Relaxed structures: CdHgAsCl

In CdHgAsCl, every Cl atom was replaced by F, Br or I. Each began in the structure of CdHgAsCl, and the atoms and the lattice relaxed within its symmetry.

CdHgAsBr (P3m1), held on the lattice of CdHgAsCl, relaxed in PBE+D3(BJ) (VASP):
{"group": "P3m1", "cell": {"a": 4.471, "c": 6.942}, "sites": [["As", "1c", "2/3", "1/3", 0.4175], ["Br", "1a", 0, 0, 0.874], ["Cd", "1c", "2/3", "1/3", 0.0471], ["Hg", "1a", 0, 0, 0.4154]]}
